CoNi2Sb8 (P-1)

CoNi2Sb8 was derived from CoNi2Sn8 (P-1) by replacing Sn by Sb.

Structure relaxed by r2SCAN in a DFT program. Relaxed separately: the hybrid HSE06 and PBEsol.

Computing times, on virtual CPUs of a shared Intel Xeon server
Method | k-points | One run
r2SCAN | 6×5×4 | 3.1 min on 2 CPUs
PBEsol | 6×5×4 | 1.8 min on 1 CPU
r2SCAN (second run) | 6×5×4 | 3.6 min on 1 CPU
HSE06 | 6×5×4 | 2.6 min on 8 CPUs
One run is the wall time to compute the 11-atom cell from scratch, at fixed geometry with those k-points, plus any analysis of its bands, orbitals and charges, which differs between methods.

The properties listed below are for a state with no moment on Co or Ni. HSE06 tends to make a metal's bands too wide and its moments too large, so a GGA is often nearer to measurement. The density of states is a broadened average over interpolated bands, and can be 20% or more from the value at the Fermi level itself.

The crystal is triclinic (P-1). Its primitive cell in POSCAR format:
CoNi2Sb8
1.0
5.3509 -0.2275 0.2225
1.8177 6.1732 0.042
1.0099 1.655 7.3764
Co Ni Sb
1 2 8
Direct
0 0 0
0.321 0.3229 0.3765
0.679 0.6771 0.6235
0.1693 0.2919 0.0817
0.8307 0.7081 0.9183
0.1908 0.6339 0.566
0.8092 0.3661 0.434
0.3272 0.034 0.6973
0.6728 0.966 0.3027
0.3371 0.7284 0.1744
0.6629 0.2716 0.8256

Formation energy (eV/atom): r2SCAN gives 0.031, HSE06 gives −0.005, PBEsol gives −0.063
Volume per atom (Å³): r2SCAN gives 22.33, HSE06 gives 21.90, PBEsol gives 21.73
Bulk modulus (GPa): r2SCAN gives 82, PBEsol gives 89
Density of states within 0.4 eV of E_F (states/eV per atom): r2SCAN gives 0.45, HSE06 gives 0.35, PBEsol gives 0.48
Shear modulus (GPa): r2SCAN gives 33
Debye temperature from elasticity (K): r2SCAN gives 246

It has no band gap in r2SCAN, and the states at the Fermi level are mainly Sb p and Ni d. It has none in HSE06 either.

At 0 K, PBEsol finds no imaginary vibration at the zone centre. In r2SCAN it is unstable against its elements.